Tetragonal Pd2CdCu3 from first principles

Pd2CdCu3 was built from Pd2AgCu3 (P4/mmm) by replacing Ag by Cd.

r2SCAN: meta-GGA DFT, gave the structure
HSE06: hybrid DFT, relaxed for itself

Computing times, on virtual CPUs of a shared Intel Xeon server
Method | k-points | One run
r2SCAN | 13×13×5 | 84 s on 1 CPU
r2SCAN+SOC | 13×13×5 | 91 s on 2 CPUs
HSE06 | 11×11×4 | 60 s on 6 CPUs
HISS | 11×11×4 | 60 s on 6 CPUs
One run is the wall time to compute the 6-atom cell from scratch, at fixed geometry with those k-points, plus any analysis of its bands, orbitals and charges, which differs between methods.

A machine-learned potential finds that this structure, once disturbed, distorts and gains at least 13 meV per atom. The plasma energy is the unscreened one, from the bands' slopes on the Fermi surface, which was sampled on a fine grid of its own, and not on the k-mesh. It is not the plasmon's energy, which is shifted by transitions between bands. Among metals that have been measured, Drude fits to optical data mostly come within 10% of such values for simple and noble metals. They are up to about 40% lower for transition metals and their compounds, and lower still for strongly correlated ones. The mean over directions is a root mean square. The product ρλ of resistivity and mean free path follows from the Fermi surface alone, which was sampled on a fine grid of its own, and not on the k-mesh. It assumes one mean free path λ for all electrons, and gives neither ρ nor λ by itself. The smaller it is, the less resistivity a thin film's or wire's surfaces add. As a guide to real films it is rough: among metals that have been measured, fits to resistivity against thickness match it for some, and are larger for most, at times tenfold. The mean over directions is a harmonic one. HSE06 tends to make a metal's bands too wide and its moments too large, so a GGA is often nearer to measurement.

Property | Method and value
Formation energy (eV/atom) | r2SCAN gives −0.099, HSE06 gives −0.187
Volume per atom (Å³) | r2SCAN gives 13.98, HSE06 gives 14.35
Drude plasma energy (mean over directions), in eV | r2SCAN gives 6.34
Resistivity times mean free path, ρλ (mean over directions), in 10⁻¹⁶ Ω m² | r2SCAN gives 10.9

It has no band gap in r2SCAN. It has none in HSE06 or HISS either.

At 0 K, PBEsol in a DFT program finds it unstable against strain.

The crystal is tetragonal (P4/mmm). Its primitive cell in JSON:
{"lattice_angstrom": [[3.1231, 0.0, 0.0], [0.0, 3.1231, 0.0], [0.0, 0.0, 8.6014]], "species": ["Cu", "Cu", "Cu", "Pd", "Pd", "Cd"], "fractional": [[0.5, 0.5, 0.0], [0.5, 0.5, 0.3174], [0.5, 0.5, 0.6826], [0.0, 0.0, 0.1622], [0.0, 0.0, 0.8378], [0.0, 0.0, 0.5]]}